Relaxed structures: Ga3Al5N8

In Ga3Al5N8, every N atom was replaced by P or As. Each began in the structure of Ga3Al5N8, and the atoms and the lattice relaxed within its symmetry.

Ga3Al5N8 (P3m1), relaxed in r2SCAN:
{"group": "P3m1", "cell": {"a": 3.134, "c": 20.261}, "sites": [["Al", "1b", "1/3", "2/3", 0.25], ["Al", "1c", "2/3", "1/3", 0.1274], ["Al", "1c", "2/3", "1/3", 0.3724], ["Al", "1c", "2/3", "1/3", 0.624], ["Al", "1c", "2/3", "1/3", 0.8757], ["Ga", "1b", "1/3", "2/3", 0.002], ["Ga", "1b", "1/3", "2/3", 0.4987], ["Ga", "1b", "1/3", "2/3", 0.7504], ["N", "1b", "1/3", "2/3", 0.0989], ["N", "1b", "1/3", "2/3", 0.3435], ["N", "1b", "1/3", "2/3", 0.5957], ["N", "1b", "1/3", "2/3", 0.8473], ["N", "1c", "2/3", "1/3", 0.221], ["N", "1c", "2/3", "1/3", 0.4659], ["N", "1c", "2/3", "1/3", 0.7176], ["N", "1c", "2/3", "1/3", 0.9692]]}

Ga3Al5N8 (P3m1), relaxed in PBEsol:
{"group": "P3m1", "cell": {"a": 3.138, "c": 20.275}, "sites": [["Al", "1b", "1/3", "2/3", 0.25], ["Al", "1c", "2/3", "1/3", 0.1273], ["Al", "1c", "2/3", "1/3", 0.3725], ["Al", "1c", "2/3", "1/3", 0.624], ["Al", "1c", "2/3", "1/3", 0.8756], ["Ga", "1b", "1/3", "2/3", 0.002], ["Ga", "1b", "1/3", "2/3", 0.4988], ["Ga", "1b", "1/3", "2/3", 0.7504], ["N", "1b", "1/3", "2/3", 0.0988], ["N", "1b", "1/3", "2/3", 0.3436], ["N", "1b", "1/3", "2/3", 0.5956], ["N", "1b", "1/3", "2/3", 0.8472], ["N", "1c", "2/3", "1/3", 0.221], ["N", "1c", "2/3", "1/3", 0.4661], ["N", "1c", "2/3", "1/3", 0.7177], ["N", "1c", "2/3", "1/3", 0.9693]]}

Ga3Al5P8 (P3m1), relaxed in r2SCAN:
{"group": "P3m1", "cell": {"a": 3.858, "c": 25.399}, "sites": [["Al", "1b", "1/3", "2/3", 0.2507], ["Al", "1c", "2/3", "1/3", 0.1254], ["Al", "1c", "2/3", "1/3", 0.3758], ["Al", "1c", "2/3", "1/3", 0.6256], ["Al", "1c", "2/3", "1/3", 0.8755], ["Ga", "1b", "1/3", "2/3", 0.0008], ["Ga", "1b", "1/3", "2/3", 0.501], ["Ga", "1b", "1/3", "2/3", 0.7509], ["P", "1b", "1/3", "2/3", 0.0942], ["P", "1b", "1/3", "2/3", 0.3443], ["P", "1b", "1/3", "2/3", 0.5944], ["P", "1b", "1/3", "2/3", 0.8443], ["P", "1c", "2/3", "1/3", 0.2191], ["P", "1c", "2/3", "1/3", 0.4695], ["P", "1c", "2/3", "1/3", 0.7193], ["P", "1c", "2/3", "1/3", 0.9692]]}

Ga3Al5P8 (P3m1), relaxed in PBEsol:
{"group": "P3m1", "cell": {"a": 3.851, "c": 25.338}, "sites": [["Al", "1b", "1/3", "2/3", 0.2507], ["Al", "1c", "2/3", "1/3", 0.1254], ["Al", "1c", "2/3", "1/3", 0.3758], ["Al", "1c", "2/3", "1/3", 0.6256], ["Al", "1c", "2/3", "1/3", 0.8755], ["Ga", "1b", "1/3", "2/3", 0.0007], ["Ga", "1b", "1/3", "2/3", 0.501], ["Ga", "1b", "1/3", "2/3", 0.7509], ["P", "1b", "1/3", "2/3", 0.0941], ["P", "1b", "1/3", "2/3", 0.3444], ["P", "1b", "1/3", "2/3", 0.5944], ["P", "1b", "1/3", "2/3", 0.8442], ["P", "1c", "2/3", "1/3", 0.2191], ["P", "1c", "2/3", "1/3", 0.4696], ["P", "1c", "2/3", "1/3", 0.7194], ["P", "1c", "2/3", "1/3", 0.9693]]}

Ga3Al5As8 (P3m1), relaxed in r2SCAN:
{"group": "P3m1", "cell": {"a": 4.002, "c": 26.355}, "sites": [["Al", "1b", "1/3", "2/3", 0.2507], ["Al", "1c", "2/3", "1/3", 0.1255], ["Al", "1c", "2/3", "1/3", 0.3756], ["Al", "1c", "2/3", "1/3", 0.6255], ["Al", "1c", "2/3", "1/3", 0.8755], ["As", "1b", "1/3", "2/3", 0.0944], ["As", "1b", "1/3", "2/3", 0.3442], ["As", "1b", "1/3", "2/3", 0.5945], ["As", "1b", "1/3", "2/3", 0.8444], ["As", "1c", "2/3", "1/3", 0.2192], ["As", "1c", "2/3", "1/3", 0.4692], ["As", "1c", "2/3", "1/3", 0.7192], ["As", "1c", "2/3", "1/3", 0.9692], ["Ga", "1b", "1/3", "2/3", 0.001], ["Ga", "1b", "1/3", "2/3", 0.501], ["Ga", "1b", "1/3", "2/3", 0.751]]}

Ga3Al5As8 (P3m1), relaxed in PBEsol:
{"group": "P3m1", "cell": {"a": 3.999, "c": 26.315}, "sites": [["Al", "1b", "1/3", "2/3", 0.2506], ["Al", "1c", "2/3", "1/3", 0.1255], ["Al", "1c", "2/3", "1/3", 0.3756], ["Al", "1c", "2/3", "1/3", 0.6255], ["Al", "1c", "2/3", "1/3", 0.8755], ["As", "1b", "1/3", "2/3", 0.0943], ["As", "1b", "1/3", "2/3", 0.3443], ["As", "1b", "1/3", "2/3", 0.5944], ["As", "1b", "1/3", "2/3", 0.8444], ["As", "1c", "2/3", "1/3", 0.2192], ["As", "1c", "2/3", "1/3", 0.4694], ["As", "1c", "2/3", "1/3", 0.7193], ["As", "1c", "2/3", "1/3", 0.9692], ["Ga", "1b", "1/3", "2/3", 0.0009], ["Ga", "1b", "1/3", "2/3", 0.501], ["Ga", "1b", "1/3", "2/3", 0.7509]]}
